Relaxed structures: MnCr2O4

Biaxial strain was applied to MnCr2O4 in the (001) plane. Positive strain is tensile. The atoms and the rest of the lattice relaxed, so that the only stress is the imposed one.

MnCr2O4 (F-43m), -2% biaxial strain in the (001) plane, spin-polarized, relaxed in PBEsol:
{"group": "I-4m2", "cell": {"a": 5.793, "c": 8.561}, "sites": [["Cr", "8i", 0, 0.2511, 0.6251], ["Mn", "2a", 0, 0, 0], ["Mn", "2c", 0, 0.5, 0.25], ["O", "8i", 0, 0.2288, 0.3928], ["O", "8i", 0, 0.2698, 0.857]]}

MnCr2O4 (F-43m), -1% biaxial strain in the (001) plane, spin-polarized, relaxed in PBEsol:
{"group": "I-4m2", "cell": {"a": 5.853, "c": 8.461}, "sites": [["Cr", "8i", 0, 0.2509, 0.6253], ["Mn", "2a", 0, 0, 0], ["Mn", "2c", 0, 0.5, 0.25], ["O", "8i", 0, 0.226, 0.3906], ["O", "8i", 0, 0.273, 0.8595]]}

MnCr2O4 (F-43m), +1% biaxial strain in the (001) plane, spin-polarized, relaxed in PBEsol:
{"group": "I-4m2", "cell": {"a": 5.971, "c": 8.258}, "sites": [["Cr", "8i", 0, 0.2506, 0.3745], ["Mn", "2a", 0, 0, 0], ["Mn", "2d", 0, 0.5, 0.75], ["O", "8i", 0, 0.2208, 0.614], ["O", "8i", 0, 0.279, 0.1355]]}

MnCr2O4 (F-43m), +2% biaxial strain in the (001) plane, spin-polarized, relaxed in PBEsol:
{"group": "I-4m2", "cell": {"a": 6.03, "c": 8.155}, "sites": [["Cr", "8i", 0, 0.2505, 0.3744], ["Mn", "2a", 0, 0, 0], ["Mn", "2d", 0, 0.5, 0.75], ["O", "8i", 0, 0.2182, 0.6164], ["O", "8i", 0, 0.2818, 0.1329]]}

MnCr2O4 (F-43m), +2% biaxial strain in the (001) plane, other dimensions held, spin-polarized, relaxed in PBEsol:
{"group": "I-4m2", "cell": {"a": 6.03, "c": 8.36}, "sites": [["Cr", "8i", 0, 0.2506, 0.3745], ["Mn", "2a", 0, 0, 0], ["Mn", "2d", 0, 0.5, 0.75], ["O", "8i", 0, 0.2202, 0.6131], ["O", "8i", 0, 0.2798, 0.1366]]}
